Relaxed structures: LaYO3

Biaxial strain was applied to LaYO3 in the (001) plane. Positive strain is tensile. Indices refer to the conventional cell of the ordered crystal (C2/m). The atoms and the rest of the lattice relaxed, so that the only stress is the imposed one.

LaYO3 (C2/m), unstable to distortion according to a learned potential, relaxed in r2SCAN (VASP):
{"group": "C2/m", "cell": {"a": 13.577, "b": 3.836, "c": 6.537, "beta": 117.86}, "sites": [["La", "4i", 0.1183, 0, 0.7922], ["O", "2a", 0, 0, 0], ["O", "2d", 0, 0.5, 0.5], ["O", "4i", 0.1755, 0, 0.4929], ["O", "4i", 0.1789, 0.5, 0.0271], ["Y", "4i", 0.1312, 0.5, 0.3009]]}

LaYO3 (C2/m), -1% biaxial strain in the (001) plane, relaxed in r2SCAN (VASP):
{"group": "C2/m", "cell": {"a": 13.441, "b": 3.797, "c": 6.581, "beta": 118.02}, "sites": [["La", "4i", 0.1179, 0, 0.7903], ["O", "2a", 0, 0, 0], ["O", "2d", 0, 0.5, 0.5], ["O", "4i", 0.1748, 0, 0.4931], ["O", "4i", 0.1789, 0.5, 0.0278], ["Y", "4i", 0.1304, 0.5, 0.2987]]}

LaYO3 (C2/m), -1% biaxial strain in the (001) plane, relaxed in PBEsol (VASP):
{"group": "C2/m", "cell": {"a": 13.302, "b": 3.774, "c": 6.542, "beta": 118.21}, "sites": [["La", "4i", 0.1175, 0, 0.7897], ["O", "2a", 0, 0, 0], ["O", "2d", 0, 0.5, 0.5], ["O", "4i", 0.1748, 0, 0.4936], ["O", "4i", 0.1789, 0.5, 0.0272], ["Y", "4i", 0.1303, 0.5, 0.2982]]}

LaYO3 (C2/m), -2% biaxial strain in the (001) plane, relaxed in r2SCAN (VASP):
{"group": "C2/m", "cell": {"a": 13.305, "b": 3.759, "c": 6.625, "beta": 118.19}, "sites": [["La", "4i", 0.1174, 0, 0.7885], ["O", "2a", 0, 0, 0], ["O", "2d", 0, 0.5, 0.5], ["O", "4i", 0.174, 0, 0.4933], ["O", "4i", 0.1787, 0.5, 0.0284], ["Y", "4i", 0.1297, 0.5, 0.2965]]}

LaYO3 (C2/m), -2% biaxial strain in the (001) plane, relaxed in PBEsol (VASP):
{"group": "C2/m", "cell": {"a": 13.169, "b": 3.736, "c": 6.587, "beta": 118.36}, "sites": [["La", "4i", 0.117, 0, 0.7879], ["O", "2a", 0, 0, 0], ["O", "2d", 0, 0.5, 0.5], ["O", "4i", 0.174, 0, 0.4938], ["O", "4i", 0.1787, 0.5, 0.0279], ["Y", "4i", 0.1296, 0.5, 0.2961]]}

LaYO3 (C2/m), -3% biaxial strain in the (001) plane, relaxed in r2SCAN (VASP):
{"group": "C2/m", "cell": {"a": 13.17, "b": 3.721, "c": 6.67, "beta": 118.37}, "sites": [["La", "4i", 0.1169, 0, 0.7867], ["O", "2a", 0, 0, 0], ["O", "2d", 0, 0.5, 0.5], ["O", "4i", 0.1732, 0, 0.4934], ["O", "4i", 0.1786, 0.5, 0.029], ["Y", "4i", 0.1291, 0.5, 0.2944]]}

LaYO3 (C2/m), -3% biaxial strain in the (001) plane, relaxed in PBEsol (VASP):
{"group": "C2/m", "cell": {"a": 13.036, "b": 3.698, "c": 6.633, "beta": 118.55}, "sites": [["La", "4i", 0.1165, 0, 0.7862], ["O", "2a", 0, 0, 0], ["O", "2d", 0, 0.5, 0.5], ["O", "4i", 0.1732, 0, 0.4939], ["O", "4i", 0.1785, 0.5, 0.0284], ["Y", "4i", 0.1289, 0.5, 0.294]]}

LaYO3 (C2/m), -3% biaxial strain in the (001) plane, other dimensions held, relaxed in r2SCAN (VASP):
{"group": "C2/m", "cell": {"a": 13.169, "b": 3.721, "c": 6.495, "beta": 117.15}, "sites": [["La", "4i", 0.1179, 0, 0.7891], ["O", "2a", 0, 0, 0], ["O", "2d", 0, 0.5, 0.5], ["O", "4i", 0.1748, 0, 0.4931], ["O", "4i", 0.179, 0.5, 0.0282], ["Y", "4i", 0.1281, 0.5, 0.2975]]}

LaYO3 (C2/m), -3% biaxial strain in the (001) plane, other dimensions held, relaxed in PBEsol (VASP):
{"group": "C2/m", "cell": {"a": 13.033, "b": 3.698, "c": 6.456, "beta": 117.35}, "sites": [["La", "4i", 0.1174, 0, 0.7884], ["O", "2a", 0, 0, 0], ["O", "2d", 0, 0.5, 0.5], ["O", "4i", 0.1749, 0, 0.4936], ["O", "4i", 0.179, 0.5, 0.0276], ["Y", "4i", 0.128, 0.5, 0.297]]}
